Relaxed structures: YCoGe

One point defect at a time was put into YCoGe: Ge vacancy; Y vacancy; Co-on-Y antisite. The perfect cell has 24 atoms. Its lattice was held, and the atoms relaxed.

YCoGe (P4/nmm), relaxed in r2SCAN:
{"group": "P4/nmm", "origin": 2, "cell": {"a": 4.008, "c": 6.718}, "sites": [["Co", "2a", 0.25, 0.75, 0], ["Ge", "2c", 0.25, 0.25, 0.7974], ["Y", "2c", 0.25, 0.25, 0.3101]]}

YCoGe (P4/nmm), relaxed in r2SCAN+rVV10:
{"group": "P4/nmm", "origin": 2, "cell": {"a": 3.997, "c": 6.677}, "sites": [["Co", "2a", 0.25, 0.75, 0], ["Ge", "2c", 0.25, 0.25, 0.7968], ["Y", "2c", 0.25, 0.25, 0.3118]]}

A neutral Ge vacancy in YCoGe (P4/nmm), 24-atom cell, relaxed in r2SCAN:
{"group": "I4mm", "cell": {"a": 8.016, "c": 13.437}, "sites": [["Co", "8d", 0, 0.2491, 0.9986], ["Co", "8d", 0, 0.2581, 0.502], ["Ge", "2a", 0, 0, 0.8965], ["Ge", "4b", 0, 0.5, 0.398], ["Ge", "8c", 0.2496, 0.2496, 0.5982], ["Y", "2a", 0, 0, 0.1478], ["Y", "2a", 0, 0, 0.6528], ["Y", "4b", 0, 0.5, 0.1579], ["Y", "8c", 0.2427, 0.2427, 0.3493]]}

A neutral Ge vacancy in YCoGe (P4/nmm), 24-atom cell, relaxed in PBEsol:
{"group": "I4mm", "cell": {"a": 7.973, "c": 13.194}, "sites": [["Co", "8d", 0, 0.248, 0.9991], ["Co", "8d", 0, 0.2538, 0.5006], ["Ge", "2a", 0, 0, 0.8952], ["Ge", "4b", 0, 0.5, 0.3988], ["Ge", "8c", 0.2494, 0.2494, 0.5995], ["Y", "2a", 0, 0, 0.1518], ["Y", "2a", 0, 0, 0.6562], ["Y", "4b", 0, 0.5, 0.1587], ["Y", "8c", 0.2436, 0.2436, 0.3466]]}

A neutral Ge vacancy in YCoGe (P4/nmm), 24-atom cell, relaxed in r2SCAN+rVV10:
{"group": "I4mm", "cell": {"a": 7.993, "c": 13.354}, "sites": [["Co", "8d", 0, 0.2488, 0.9986], ["Co", "8d", 0, 0.2569, 0.5017], ["Ge", "2a", 0, 0, 0.896], ["Ge", "4b", 0, 0.5, 0.398], ["Ge", "8c", 0.2496, 0.2496, 0.5987], ["Y", "2a", 0, 0, 0.1492], ["Y", "2a", 0, 0, 0.6539], ["Y", "4b", 0, 0.5, 0.1583], ["Y", "8c", 0.2427, 0.2427, 0.3483]]}

A neutral Y vacancy in YCoGe (P4/nmm), 24-atom cell, relaxed in r2SCAN:
{"group": "I4mm", "cell": {"a": 8.016, "c": 13.437}, "sites": [["Co", "8d", 0, 0.2461, 0.9997], ["Co", "8d", 0, 0.2512, 0.5006], ["Ge", "2a", 0, 0, 0.4074], ["Ge", "2a", 0, 0, 0.8966], ["Ge", "4b", 0, 0.5, 0.4017], ["Ge", "8c", 0.2451, 0.2451, 0.1003], ["Y", "2a", 0, 0, 0.6555], ["Y", "4b", 0, 0.5, 0.1533], ["Y", "8c", 0.2477, 0.2477, 0.3427]]}

A neutral Y vacancy in YCoGe (P4/nmm), 24-atom cell, relaxed in PBEsol:
{"group": "I4mm", "cell": {"a": 7.973, "c": 13.194}, "sites": [["Co", "8d", 0, 0.2452, 0.9996], ["Co", "8d", 0, 0.251, 0.501], ["Ge", "2a", 0, 0, 0.406], ["Ge", "2a", 0, 0, 0.895], ["Ge", "4b", 0, 0.5, 0.4015], ["Ge", "8c", 0.2451, 0.2451, 0.1011], ["Y", "2a", 0, 0, 0.6574], ["Y", "4b", 0, 0.5, 0.1554], ["Y", "8c", 0.2475, 0.2475, 0.3408]]}

A neutral Y vacancy in YCoGe (P4/nmm), 24-atom cell, relaxed in r2SCAN+rVV10:
{"group": "I4mm", "cell": {"a": 7.993, "c": 13.354}, "sites": [["Co", "8d", 0, 0.246, 0.9997], ["Co", "8d", 0, 0.2512, 0.5007], ["Ge", "2a", 0, 0, 0.4068], ["Ge", "2a", 0, 0, 0.8961], ["Ge", "4b", 0, 0.5, 0.4014], ["Ge", "8c", 0.2449, 0.2449, 0.1008], ["Y", "2a", 0, 0, 0.6561], ["Y", "4b", 0, 0.5, 0.1542], ["Y", "8c", 0.2475, 0.2475, 0.3419]]}

A neutral Co-on-Y antisite in YCoGe (P4/nmm), 24-atom cell, spin-polarized, relaxed in r2SCAN:
{"group": "I4mm", "cell": {"a": 8.016, "c": 13.437}, "sites": [["Co", "2a", 0, 0, 0.1134], ["Co", "8d", 0, 0.2468, 0.5027], ["Co", "8d", 0, 0.2477, 0.0019], ["Ge", "2a", 0, 0, 0.4074], ["Ge", "2a", 0, 0, 0.8949], ["Ge", "4b", 0, 0.5, 0.4041], ["Ge", "8c", 0.2472, 0.2472, 0.1026], ["Y", "2a", 0, 0, 0.6583], ["Y", "4b", 0, 0.5, 0.1556], ["Y", "8c", 0.247, 0.247, 0.3445]]}

A neutral Co-on-Y antisite in YCoGe (P4/nmm), 24-atom cell, spin-polarized, relaxed in PBEsol:
{"group": "I4mm", "cell": {"a": 7.973, "c": 13.194}, "sites": [["Co", "2a", 0, 0, 0.1246], ["Co", "8d", 0, 0.239, 0.999], ["Co", "8d", 0, 0.2529, 0.504], ["Ge", "2a", 0, 0, 0.4102], ["Ge", "2a", 0, 0, 0.8892], ["Ge", "4b", 0, 0.5, 0.4029], ["Ge", "8c", 0.2416, 0.2416, 0.1047], ["Y", "2a", 0, 0, 0.6564], ["Y", "4b", 0, 0.5, 0.1576], ["Y", "8c", 0.245, 0.245, 0.3421]]}

A neutral Co-on-Y antisite in YCoGe (P4/nmm), 24-atom cell, spin-polarized, relaxed in r2SCAN+rVV10:
{"group": "I4mm", "cell": {"a": 7.993, "c": 13.354}, "sites": [["Co", "2a", 0, 0, 0.116], ["Co", "8d", 0, 0.2469, 0.5025], ["Co", "8d", 0, 0.2473, 0.0019], ["Ge", "2a", 0, 0, 0.4062], ["Ge", "2a", 0, 0, 0.8945], ["Ge", "4b", 0, 0.5, 0.4036], ["Ge", "8c", 0.2471, 0.2471, 0.1032], ["Y", "2a", 0, 0, 0.6589], ["Y", "4b", 0, 0.5, 0.1564], ["Y", "8c", 0.2469, 0.2469, 0.3434]]}
